Relaxed structures: TaNb2Al

Films of TaNb2Al with (110) faces were cut to different thicknesses. Each has the bulk's composition, and bare surfaces. The in-plane lattice was held at the bulk's, and all atoms relaxed.

TaNb2Al (P4/mmm), relaxed in r2SCAN+SOC:
{"group": "P4/mmm", "cell": {"a": 3.394, "c": 6.046}, "sites": [["Al", "1b", 0, 0, 0.5], ["Nb", "2h", 0.5, 0.5, 0.2559], ["Ta", "1a", 0, 0, 0]]}

The (110) surface of TaNb2Al (P4/mmm), 4.8 Å film, relaxed in r2SCAN:
8
Lattice="6.0442 0 0 0 4.8018 0 0 0 15.3835" pbc="T T F"
Al 3.022 2.401 6.051
Ta 0 2.401 6.436
Nb 1.596 0 6.81
Nb 4.448 0 6.81
Nb 1.596 2.401 8.573
Nb 4.448 2.401 8.573
Ta 0 0 8.948
Al 3.022 0 9.333

The (110) surface of TaNb2Al (P4/mmm), 4.8 Å film, relaxed in PBEsol:
8
Lattice="6.0097 0 0 0 4.7659 0 0 0 15.3835" pbc="T T F"
Al 3.005 2.383 6.077
Ta 0 2.383 6.46
Nb 1.585 0 6.808
Nb 4.425 0 6.808
Nb 1.585 2.383 8.575
Nb 4.425 2.383 8.575
Ta 0 0 8.924
Al 3.005 0 9.307

The (110) surface of TaNb2Al (P4/mmm), 4.8 Å film, relaxed in r2SCAN+SOC:
8
Lattice="6.0456 0 0 0 4.8002 0 0 0 15.3835" pbc="T T F"
Al 3.023 2.4 6.053
Ta 0 2.4 6.439
Nb 1.597 0 6.807
Nb 4.448 0 6.807
Nb 1.597 2.4 8.577
Nb 4.448 2.4 8.577
Ta 0 0 8.945
Al 3.023 0 9.33

The (110) surface of TaNb2Al (P4/mmm), 7.2 Å film, relaxed in r2SCAN:
12
Lattice="6.0442 0 0 0 4.8018 0 0 0 17.767" pbc="T T F"
Al 3.022 2.401 6.269
Nb 1.468 0 6.543
Nb 4.576 0 6.543
Ta 0 2.401 6.633
Ta 0 0 8.884
Al 3.022 0 8.884
Nb 1.595 2.401 8.884
Nb 4.449 2.401 8.884
Ta 0 2.401 11.134
Nb 1.468 0 11.224
Nb 4.576 0 11.224
Al 3.022 2.401 11.498

The (110) surface of TaNb2Al (P4/mmm), 7.2 Å film, relaxed in PBEsol:
12
Lattice="6.0097 0 0 0 4.7659 0 0 0 17.767" pbc="T T F"
Al 3.005 2.383 6.272
Nb 1.464 0 6.579
Nb 4.546 0 6.579
Ta 0 2.383 6.646
Ta 0 0 8.884
Al 3.005 0 8.884
Nb 1.582 2.383 8.884
Nb 4.427 2.383 8.884
Ta 0 2.383 11.121
Nb 1.464 0 11.188
Nb 4.546 0 11.188
Al 3.005 2.383 11.495

The (110) surface of TaNb2Al (P4/mmm), 7.2 Å film, relaxed in r2SCAN+SOC:
12
Lattice="6.0456 0 0 0 4.8002 0 0 0 17.767" pbc="T T F"
Al 3.023 2.4 6.272
Nb 1.471 0 6.542
Nb 4.575 0 6.542
Ta 0 2.4 6.634
Ta 0 0 8.884
Al 3.023 0 8.884
Nb 1.594 2.4 8.884
Nb 4.451 2.4 8.884
Ta 0 2.4 11.133
Nb 1.471 0 11.226
Nb 4.575 0 11.226
Al 3.023 2.4 11.495

The (110) surface of TaNb2Al (P4/mmm), 9.5 Å film, relaxed in r2SCAN:
16
Lattice="6.0442 0 0 0 4.8018 0 0 0 20.1506" pbc="T T F"
Al 3.022 2.401 6.188
Nb 1.487 0 6.588
Nb 4.558 0 6.588
Ta 0 2.401 6.608
Nb 1.579 2.401 8.818
Nb 4.466 2.401 8.818
Ta 0 0 8.927
Al 3.022 0 8.927
Ta 0 2.401 11.224
Al 3.022 2.401 11.223
Nb 1.579 0 11.333
Nb 4.466 0 11.333
Ta 0 0 13.543
Nb 1.487 2.401 13.562
Nb 4.558 2.401 13.562
Al 3.022 0 13.963

The (110) surface of TaNb2Al (P4/mmm), 9.5 Å film, relaxed in PBEsol:
16
Lattice="6.0097 0 0 0 4.7659 0 0 0 20.1506" pbc="T T F"
Al 3.005 2.383 6.184
Nb 1.495 0 6.649
Nb 4.515 0 6.649
Ta 0 2.383 6.611
Nb 1.557 2.383 8.812
Nb 4.453 2.383 8.812
Ta 0 0 8.946
Al 3.005 0 8.967
Ta 0 2.383 11.205
Al 3.005 2.383 11.184
Nb 1.557 0 11.339
Nb 4.453 0 11.339
Ta 0 0 13.54
Nb 1.495 2.383 13.501
Nb 4.515 2.383 13.501
Al 3.005 0 13.967

The (110) surface of TaNb2Al (P4/mmm), 9.5 Å film, relaxed in r2SCAN+SOC:
16
Lattice="6.0456 0 0 0 4.8002 0 0 0 20.1506" pbc="T T F"
Al 3.023 2.4 6.193
Nb 1.486 0 6.585
Nb 4.559 0 6.585
Ta 0 2.4 6.611
Nb 1.58 2.4 8.821
Nb 4.466 2.4 8.821
Ta 0 0 8.925
Al 3.023 0 8.923
Ta 0 2.4 11.225
Al 3.023 2.4 11.228
Nb 1.58 0 11.33
Nb 4.466 0 11.33
Ta 0 0 13.54
Nb 1.486 2.4 13.566
Nb 4.559 2.4 13.566
Al 3.023 0 13.957

The (110) surface of TaNb2Al (P4/mmm), 11.9 Å film, relaxed in r2SCAN:
20
Lattice="6.0442 0 0 0 4.8018 0 0 0 22.5341" pbc="T T F"
Al 3.022 2.401 6.208
Nb 1.467 0 6.541
Nb 4.577 0 6.541
Ta 0 2.401 6.607
Nb 1.571 2.401 8.832
Nb 4.473 2.401 8.832
Ta 0 0 8.897
Al 3.022 0 8.857
Nb 1.552 0 11.267
Nb 4.492 0 11.267
Ta 0 2.401 11.267
Al 3.022 2.401 11.267
Ta 0 0 13.637
Al 3.022 0 13.677
Nb 1.571 2.401 13.702
Nb 4.473 2.401 13.702
Ta 0 2.401 15.928
Nb 1.467 0 15.993
Nb 4.577 0 15.993
Al 3.022 2.401 16.326

The (110) surface of TaNb2Al (P4/mmm), 11.9 Å film, relaxed in PBEsol:
20
Lattice="6.0097 0 0 0 4.7659 0 0 0 22.5341" pbc="T T F"
Al 3.005 2.383 6.215
Nb 1.466 0 6.601
Nb 4.544 0 6.601
Ta 0 2.383 6.628
Nb 1.559 2.383 8.845
Nb 4.451 2.383 8.845
Ta 0 0 8.918
Al 3.005 0 8.891
Nb 1.529 0 11.267
Nb 4.481 0 11.267
Ta 0 2.383 11.267
Al 3.005 2.383 11.267
Ta 0 0 13.616
Al 3.005 0 13.643
Nb 1.559 2.383 13.689
Nb 4.451 2.383 13.689
Nb 1.466 0 15.933
Nb 4.544 0 15.933
Ta 0 2.383 15.906
Al 3.005 2.383 16.319

The (110) surface of TaNb2Al (P4/mmm), 11.9 Å film, relaxed in r2SCAN+SOC:
20
Lattice="6.0456 0 0 0 4.8002 0 0 0 22.5341" pbc="T T F"
Al 3.023 2.4 6.216
Nb 1.467 0 6.539
Nb 4.578 0 6.539
Ta 0 2.4 6.612
Nb 1.572 2.4 8.836
Nb 4.474 2.4 8.836
Ta 0 0 8.898
Al 3.023 0 8.855
Nb 1.555 0 11.267
Nb 4.49 0 11.267
Ta 0 2.4 11.267
Al 3.023 2.4 11.267
Ta 0 0 13.637
Al 3.023 0 13.679
Nb 1.572 2.4 13.698
Nb 4.474 2.4 13.698
Ta 0 2.4 15.923
Nb 1.467 0 15.995
Nb 4.578 0 15.995
Al 3.023 2.4 16.318
